Computed properties of SiGeSb2 (Cm)

SiGeSb2 was modelled from GeAs (R-3m) by replacing 50% of the Ge by Si in an ordered pattern, then replacing As by Sb.

Method
The geometry is from r2SCAN+D3(BJ) (our DFT code, 500 eV cutoff) under symmetry constraints. Values from the hybrid HSE06+D3(BJ) (our DFT code) and rVV10 (our DFT code) follow a separate relaxation.

Computing times, on virtual CPUs of a shared AMD EPYC server
Method | k-points | One run
r2SCAN+D3(BJ) (our DFT code) | 6×6×4 | 2.4 min on 1 CPU
rVV10 (our DFT code) | 6×6×4 | 1.7 min on 1 CPU
rSCAN (VASP) | 6×6×4 | not given
HSE06+D3(BJ) (our DFT code) | 6×6×4 | 1.8 min on 8 CPUs
One run is the wall time to compute the 12-atom cell from scratch, at fixed geometry with those k-points, plus any analysis of its bands, orbitals and charges, which differs between methods.

HSE06+D3(BJ) (our DFT code): In tests on layered crystals, this functional made a layer's own lattice about 1% too small, and put the layers about 3% too close. HSE06+D3(BJ) tends to make a metal's bands too wide and its moments too large, so a GGA is often nearer to measurement. The density of states is a broadened average over interpolated bands, and can be 20% or more from the value at the Fermi level itself.

Properties
Formation energy (eV/atom): r2SCAN+D3(BJ) gives 0.121, HSE06+D3(BJ) gives 0.151, rVV10 gives 0.131
Volume per atom (Å³): r2SCAN+D3(BJ) gives 28.62, HSE06+D3(BJ) gives 26.81, rVV10 gives 29.81
Bulk modulus (GPa): rVV10 gives 32
Density of states within 0.4 eV of E_F (states/eV per atom): r2SCAN+D3(BJ) gives 0.06, HSE06+D3(BJ) gives 0.06, rVV10 gives 0.11

It has no band gap in r2SCAN+D3(BJ). It has none in HSE06+D3(BJ) either. VdW-DF2 in the program VASP disagrees on the volume per atom, giving 33.09 Å³.

Stability
At 0 K, r2SCAN+D3(BJ) finds no imaginary vibration at the zone centre. In r2SCAN+D3(BJ) it is unstable against its elements.

Structure
{"space_group": "Cm (No. 8)", "abc_angstrom": [6.981, 12.09, 8.463], "angles": [90, 105.95, 90], "sites": [["Ge", "4b", 0.4523, 0.1666, 0.8572], ["Si", "2a", 0.9505, 0, 0.8508], ["Ge", "2a", 0.0475, 0, 0.142], ["Si", "4b", 0.0493, 0.3333, 0.1483], ["Sb", "4b", 0.2665, 0.1686, 0.2938], ["Sb", "2a", 0.7606, 0, 0.2934], ["Sb", "2a", 0.2311, 0, 0.7047], ["Sb", "4b", 0.237, 0.3353, 0.7051]]}